Crystal record: MgCu6Zn (P4/mmm)

MgCu6Zn was built from MgAg6Zn (P4/mmm; itself made from MgAg3 by substitution) by replacing Ag by Cu.

Method
r2SCAN: meta-GGA DFT (VASP), gave the structure
PET-OMAD-S: machine-learned potential, relaxed for itself

Computing times, on virtual CPUs of a shared Intel Xeon server
Method | k-points | One run
r2SCAN (VASP) | 9×9×5 | 3.2 min on 2 CPUs
LAK (VASP) | 9×9×5 | 10 min on 1 CPU
PET-OMAD-S | n/a | under 1 s on 1 CPU
One run is the wall time to compute the 8-atom cell from scratch, at fixed geometry with those k-points, plus any analysis of its bands, orbitals and charges, which differs between methods.

The density of states is a broadened average over interpolated bands, and can be 20% or more from the value at the Fermi level itself.

Properties
Property | Method and value
Formation energy (eV/atom) | r2SCAN gives −0.054, PET-OMAD-S gives −0.056
Volume per atom (Å³) | r2SCAN gives 12.44, PET-OMAD-S gives 12.26
Bulk modulus (GPa) | PET-OMAD-S gives 118
Density of states at E_F (states/eV per atom) | r2SCAN gives 0.27

It has no band gap in r2SCAN, and the states at the Fermi level are mainly Cu d and Cu p.

Stability
At 0 K, PET-OMAD-S finds no imaginary vibration in a supercell of 32 atoms.

Structure
Tetragonal, P4/mmm (No. 123), with a = 3.711 Å, c = 7.226 Å
Mg 1b (0, 0, 1/2)
Zn 1a (0, 0, 0)
Cu 4i (0, 1/2, 0.241), 1c (1/2, 1/2, 0), 1d (1/2, 1/2, 1/2)